Al8AsP3Bi4 (R3m)

Al8AsP3Bi4 was built from Al2AsSb (R3m; itself made from InSb by substitution) by replacing Sb by Bi, then replacing 75% of the As by P in an ordered pattern.

The geometry is from PBE (VASP, 450 eV cutoff) under symmetry constraints. Values from the machine-learned potential PET-MAD-S 1.6 follow a separate relaxation.

Computing times, on virtual CPUs of a shared server
Method | k-points | One run
PBE (VASP) | 6×6×6 | 2.9 min on 6 CPUs
PET-MAD-S 1.6 | n/a | under 1 s on 1 CPU
One run is the wall time to compute the 16-atom cell from scratch, at fixed geometry with those k-points, plus any analysis of its bands, orbitals and charges, which differs between methods.

The formation energy's elemental references include orthorhombic P.

The crystal is trigonal, R3m (No. 160, hexagonal axes), with a = 8.444 Å, c = 20.867 Å. Its sites are Al 9b (0.3265, 0.1633, 0.1754), 3a (0, 0, 0.5090), 9b (0.1665, 0.3329, 0.3228), 3a (0, 0, 0.9923); P 9b (0.1665, 0.3330, 0.2079); As 3a (0, 0, 0.8743); Bi 3a (0, 0, 0.3764), 9b (0.3345, 0.1672, 0.0432).

At 0 K, PET-MAD-S 1.6 finds no imaginary vibration at the zone centre.

Formation energy (eV/atom): PBE gives −0.147, PET-MAD-S 1.6 gives −0.227
Volume per atom (Å³): PBE gives 26.85, PET-MAD-S 1.6 gives 26.30
Bulk modulus (GPa): PET-MAD-S 1.6 gives 56

It has no band gap in PBE.